Relaxed structures: Ti3InN

Biaxial strain was applied to Ti3InN in the (001) plane. Positive strain is tensile. The atoms and the rest of the lattice relaxed, so that the only stress is the imposed one.

Ti3InN (Pm-3m), relaxed in r2SCAN+D3(BJ)-ATM+SOC (our DFT code):
{"group": "Pm-3m", "cell": {"a": 4.167}, "sites": [["In", "1a", 0, 0, 0], ["N", "1b", 0.5, 0.5, 0.5], ["Ti", "3c", 0, 0.5, 0.5]]}

Ti3InN (Pm-3m), -2% biaxial strain in the (001) plane, relaxed in r2SCAN (our DFT code):
{"group": "P4/mmm", "cell": {"a": 4.097, "c": 4.347}, "sites": [["In", "1a", 0, 0, 0], ["N", "1d", 0.5, 0.5, 0.5], ["Ti", "1c", 0.5, 0.5, 0], ["Ti", "2e", 0, 0.5, 0.5]]}

Ti3InN (Pm-3m), -2% biaxial strain in the (001) plane, relaxed in PBEsol (our DFT code):
{"group": "P4/mmm", "cell": {"a": 4.066, "c": 4.28}, "sites": [["In", "1a", 0, 0, 0], ["N", "1d", 0.5, 0.5, 0.5], ["Ti", "1c", 0.5, 0.5, 0], ["Ti", "2e", 0, 0.5, 0.5]]}

Ti3InN (Pm-3m), -2% biaxial strain in the (001) plane, relaxed in rVV10 (Quantum ESPRESSO):
{"group": "P4/mmm", "cell": {"a": 4.129, "c": 4.37}, "sites": [["In", "1a", 0, 0, 0], ["N", "1d", 0.5, 0.5, 0.5], ["Ti", "1c", 0.5, 0.5, 0], ["Ti", "2e", 0, 0.5, 0.5]]}

Ti3InN (Pm-3m), -2% biaxial strain in the (001) plane, relaxed in vdW-DF3-opt1 (Quantum ESPRESSO):
{"group": "P4/mmm", "cell": {"a": 4.073, "c": 4.297}, "sites": [["In", "1a", 0, 0, 0], ["N", "1d", 0.5, 0.5, 0.5], ["Ti", "1c", 0.5, 0.5, 0], ["Ti", "2e", 0, 0.5, 0.5]]}

Ti3InN (Pm-3m), -2% biaxial strain in the (001) plane, relaxed in r2SCAN+D3(BJ)-ATM+SOC (our DFT code):
{"group": "P4/mmm", "cell": {"a": 4.084, "c": 4.33}, "sites": [["In", "1a", 0, 0, 0], ["N", "1d", 0.5, 0.5, 0.5], ["Ti", "1c", 0.5, 0.5, 0], ["Ti", "2e", 0, 0.5, 0.5]]}

Ti3InN (Pm-3m), -2% biaxial strain in the (001) plane, relaxed in LDA (CP2K):
{"group": "P4/mmm", "cell": {"a": 4.031, "c": 4.238}, "sites": [["In", "1a", 0, 0, 0], ["N", "1d", 0.5, 0.5, 0.5], ["Ti", "1c", 0.5, 0.5, 0], ["Ti", "2e", 0, 0.5, 0.5]]}

Ti3InN (Pm-3m), -1% biaxial strain in the (001) plane, relaxed in rVV10 (Quantum ESPRESSO):
{"group": "P4/mmm", "cell": {"a": 4.171, "c": 4.307}, "sites": [["In", "1a", 0, 0, 0], ["N", "1d", 0.5, 0.5, 0.5], ["Ti", "1c", 0.5, 0.5, 0], ["Ti", "2e", 0, 0.5, 0.5]]}

Ti3InN (Pm-3m), -1% biaxial strain in the (001) plane, relaxed in vdW-DF3-opt1 (Quantum ESPRESSO):
{"group": "P4/mmm", "cell": {"a": 4.115, "c": 4.239}, "sites": [["In", "1a", 0, 0, 0], ["N", "1d", 0.5, 0.5, 0.5], ["Ti", "1c", 0.5, 0.5, 0], ["Ti", "2e", 0, 0.5, 0.5]]}

Ti3InN (Pm-3m), -1% biaxial strain in the (001) plane, relaxed in r2SCAN+D3(BJ)-ATM+SOC (our DFT code):
{"group": "P4/mmm", "cell": {"a": 4.125, "c": 4.284}, "sites": [["In", "1a", 0, 0, 0], ["N", "1d", 0.5, 0.5, 0.5], ["Ti", "1c", 0.5, 0.5, 0], ["Ti", "2e", 0, 0.5, 0.5]]}

Ti3InN (Pm-3m), -1% biaxial strain in the (001) plane, relaxed in LDA (CP2K):
{"group": "P4/mmm", "cell": {"a": 4.073, "c": 4.192}, "sites": [["In", "1a", 0, 0, 0], ["N", "1d", 0.5, 0.5, 0.5], ["Ti", "1c", 0.5, 0.5, 0], ["Ti", "2e", 0, 0.5, 0.5]]}

Ti3InN (Pm-3m), +1% biaxial strain in the (001) plane, relaxed in rVV10 (Quantum ESPRESSO):
{"group": "P4/mmm", "cell": {"a": 4.255, "c": 4.144}, "sites": [["In", "1a", 0, 0, 0], ["N", "1d", 0.5, 0.5, 0.5], ["Ti", "1c", 0.5, 0.5, 0], ["Ti", "2e", 0, 0.5, 0.5]]}

Ti3InN (Pm-3m), +1% biaxial strain in the (001) plane, relaxed in vdW-DF3-opt1 (Quantum ESPRESSO):
{"group": "P4/mmm", "cell": {"a": 4.198, "c": 4.097}, "sites": [["In", "1a", 0, 0, 0], ["N", "1d", 0.5, 0.5, 0.5], ["Ti", "1c", 0.5, 0.5, 0], ["Ti", "2e", 0, 0.5, 0.5]]}

Ti3InN (Pm-3m), +1% biaxial strain in the (001) plane, relaxed in r2SCAN+D3(BJ)-ATM+SOC (our DFT code):
{"group": "P4/mmm", "cell": {"a": 4.209, "c": 4.09}, "sites": [["In", "1a", 0, 0, 0], ["N", "1d", 0.5, 0.5, 0.5], ["Ti", "1c", 0.5, 0.5, 0], ["Ti", "2e", 0, 0.5, 0.5]]}

Ti3InN (Pm-3m), +1% biaxial strain in the (001) plane, relaxed in HSE06 (our DFT code):
{"group": "P4/mmm", "cell": {"a": 4.203, "c": 4.054}, "sites": [["In", "1a", 0, 0, 0], ["N", "1d", 0.5, 0.5, 0.5], ["Ti", "1c", 0.5, 0.5, 0], ["Ti", "2e", 0, 0.5, 0.5]]}

Ti3InN (Pm-3m), +2% biaxial strain in the (001) plane, relaxed in r2SCAN (our DFT code):
{"group": "P4/mmm", "cell": {"a": 4.265, "c": 4.053}, "sites": [["In", "1a", 0, 0, 0], ["N", "1d", 0.5, 0.5, 0.5], ["Ti", "1c", 0.5, 0.5, 0], ["Ti", "2e", 0, 0.5, 0.5]]}

Ti3InN (Pm-3m), +2% biaxial strain in the (001) plane, relaxed in rVV10 (Quantum ESPRESSO):
{"group": "P4/mmm", "cell": {"a": 4.297, "c": 4.1}, "sites": [["In", "1a", 0, 0, 0], ["N", "1d", 0.5, 0.5, 0.5], ["Ti", "1c", 0.5, 0.5, 0], ["Ti", "2e", 0, 0.5, 0.5]]}

Ti3InN (Pm-3m), +2% biaxial strain in the (001) plane, relaxed in vdW-DF3-opt1 (Quantum ESPRESSO):
{"group": "P4/mmm", "cell": {"a": 4.24, "c": 4.054}, "sites": [["In", "1a", 0, 0, 0], ["N", "1d", 0.5, 0.5, 0.5], ["Ti", "1c", 0.5, 0.5, 0], ["Ti", "2e", 0, 0.5, 0.5]]}

Ti3InN (Pm-3m), +2% biaxial strain in the (001) plane, relaxed in r2SCAN+D3(BJ)-ATM+SOC (our DFT code):
{"group": "P4/mmm", "cell": {"a": 4.25, "c": 4.043}, "sites": [["In", "1a", 0, 0, 0], ["N", "1d", 0.5, 0.5, 0.5], ["Ti", "1c", 0.5, 0.5, 0], ["Ti", "2e", 0, 0.5, 0.5]]}

Ti3InN (Pm-3m), +2% biaxial strain in the (001) plane, relaxed in LDA (CP2K):
{"group": "P4/mmm", "cell": {"a": 4.196, "c": 4.017}, "sites": [["In", "1a", 0, 0, 0], ["N", "1d", 0.5, 0.5, 0.5], ["Ti", "1c", 0.5, 0.5, 0], ["Ti", "2e", 0, 0.5, 0.5]]}

Ti3InN (Pm-3m), +2% biaxial strain in the (001) plane, other dimensions held, relaxed in r2SCAN (our DFT code):
{"group": "P4/mmm", "cell": {"a": 4.265, "c": 4.181}, "sites": [["In", "1a", 0, 0, 0], ["N", "1d", 0.5, 0.5, 0.5], ["Ti", "1c", 0.5, 0.5, 0], ["Ti", "2e", 0, 0.5, 0.5]]}

Ti3InN (Pm-3m), +2% biaxial strain in the (001) plane, other dimensions held, relaxed in rVV10 (Quantum ESPRESSO):
{"group": "P4/mmm", "cell": {"a": 4.297, "c": 4.213}, "sites": [["In", "1a", 0, 0, 0], ["N", "1d", 0.5, 0.5, 0.5], ["Ti", "1c", 0.5, 0.5, 0], ["Ti", "2e", 0, 0.5, 0.5]]}

Ti3InN (Pm-3m), +2% biaxial strain in the (001) plane, other dimensions held, relaxed in vdW-DF3-opt1 (Quantum ESPRESSO):
{"group": "P4/mmm", "cell": {"a": 4.24, "c": 4.156}, "sites": [["In", "1a", 0, 0, 0], ["N", "1d", 0.5, 0.5, 0.5], ["Ti", "1c", 0.5, 0.5, 0], ["Ti", "2e", 0, 0.5, 0.5]]}

Ti3InN (Pm-3m), +2% biaxial strain in the (001) plane, other dimensions held, relaxed in r2SCAN+D3(BJ)-ATM+SOC (our DFT code):
{"group": "P4/mmm", "cell": {"a": 4.25, "c": 4.167}, "sites": [["In", "1a", 0, 0, 0], ["N", "1d", 0.5, 0.5, 0.5], ["Ti", "1c", 0.5, 0.5, 0], ["Ti", "2e", 0, 0.5, 0.5]]}

Ti3InN (Pm-3m), +2% biaxial strain in the (001) plane, other dimensions held, relaxed in HSE06 (our DFT code):
{"group": "P4/mmm", "cell": {"a": 4.245, "c": 4.162}, "sites": [["In", "1a", 0, 0, 0], ["N", "1d", 0.5, 0.5, 0.5], ["Ti", "1c", 0.5, 0.5, 0], ["Ti", "2e", 0, 0.5, 0.5]]}

Ti3InN (Pm-3m), +2% biaxial strain in the (001) plane, other dimensions held, relaxed in LDA (CP2K):
{"group": "P4/mmm", "cell": {"a": 4.196, "c": 4.114}, "sites": [["In", "1a", 0, 0, 0], ["N", "1d", 0.5, 0.5, 0.5], ["Ti", "1c", 0.5, 0.5, 0], ["Ti", "2e", 0, 0.5, 0.5]]}
